Relaxed structures: SnSSe

Sheets with different numbers of (0001) layers were taken from layered SnSSe, stacked as in the bulk. Indices refer to the conventional cell of the ordered crystal (P3m1). Each sheet stands free in vacuum, and its atoms and in-plane lattice relaxed.

SnSSe (P3m1), relaxed in PBE+D3(BJ) (Quantum ESPRESSO):
{"group": "P3m1", "cell": {"a": 3.755, "c": 11.804}, "sites": [["S", "1a", 0, 0, 0.2578], ["S", "1c", "2/3", "1/3", 0.492], ["Se", "1b", "1/3", "2/3", 0.7528], ["Se", "1c", "2/3", "1/3", 0.9971], ["Sn", "1a", 0, 0, 0.6158], ["Sn", "1b", "1/3", "2/3", 0.1345]]}

A sheet of SnSSe (P3m1), 2 layers, relaxed in PBE+D3(BJ) (Quantum ESPRESSO):
6
Lattice="3.7517 0 0 -1.8759 3.2491 0 0 0 21.9364" pbc="T T F"
Se 0 2.166 6.494
Sn 0 0 8.115
S 1.876 1.083 9.576
S 0 2.166 12.361
Sn 1.876 1.083 13.824
Se 0 0 15.443

A sheet of SnSSe (P3m1), 5 layers, relaxed in PBE+D3(BJ) (Quantum ESPRESSO):
15
Lattice="3.7532 0 0 -1.8766 3.2504 0 0 0 39.7694" pbc="T T F"
Se 0 2.167 6.503
Sn 0 0 8.123
S 1.877 1.083 9.583
S 0 2.167 12.367
Sn 1.877 1.083 13.828
Se 0 0 15.447
Se 0 2.167 18.341
Sn 0 0 19.963
S 1.877 1.083 21.42
S 0 2.167 24.202
Sn 1.877 1.083 25.664
Se 0 0 27.283
Se 0 2.167 30.185
Sn 0 0 31.808
S 1.877 1.083 33.269
